Relaxed structures: Pd5NiTe6

The amount of Bi in Pd5NiTe6 was varied, by putting it in place of one Te atom (site 2 of 3) in cells of 36 and 12 atoms. In each cell the atoms and the lattice relaxed.

Bi substituting for Te (site 2 of 3) in Pd5NiTe6 (P-3m1), 5.56% Bi, relaxed in PBE (VASP):
{"group": "P31m", "cell": {"a": 7.259, "c": 16.988}, "sites": [["Bi", "1a", 0, 0, 0.7456], ["Ni", "3c", 0, 0.3299, 0.4996], ["Pd", "3c", 0, 0.3319, 0.0005], ["Pd", "3c", 0, 0.3347, 0.1701], ["Pd", "3c", 0, 0.3353, 0.3399], ["Pd", "3c", 0, 0.3403, 0.8308], ["Pd", "3c", 0, 0.3405, 0.6593], ["Te", "1a", 0, 0, 0.0862], ["Te", "1a", 0, 0, 0.4245], ["Te", "2b", "1/3", "2/3", 0.084], ["Te", "2b", "1/3", "2/3", 0.4263], ["Te", "2b", "1/3", "2/3", 0.7456], ["Te", "3c", 0, 0.6676, 0.2544], ["Te", "3c", 0, 0.6727, 0.5741], ["Te", "3c", 0, 0.6733, 0.9153]]}

Bi substituting for Te (site 2 of 3) in Pd5NiTe6 (P-3m1), 16.7% Bi, relaxed in PBE (VASP):
12
Lattice="4.2032 0 0 -2.1016 3.6401 0 0 0 16.9982" pbc="T T T"
Te 2.102 1.213 1.436
Pd 0 0 2.837
Bi 0 2.427 4.321
Pd 0 0 5.824
Te 2.102 1.213 7.256
Ni 0 0 8.519
Te 0 2.427 9.771
Pd 0 0 11.225
Te 2.102 1.213 12.679
Pd 0 0 14.1
Te 0 2.427 15.545
Pd 0 0 16.975
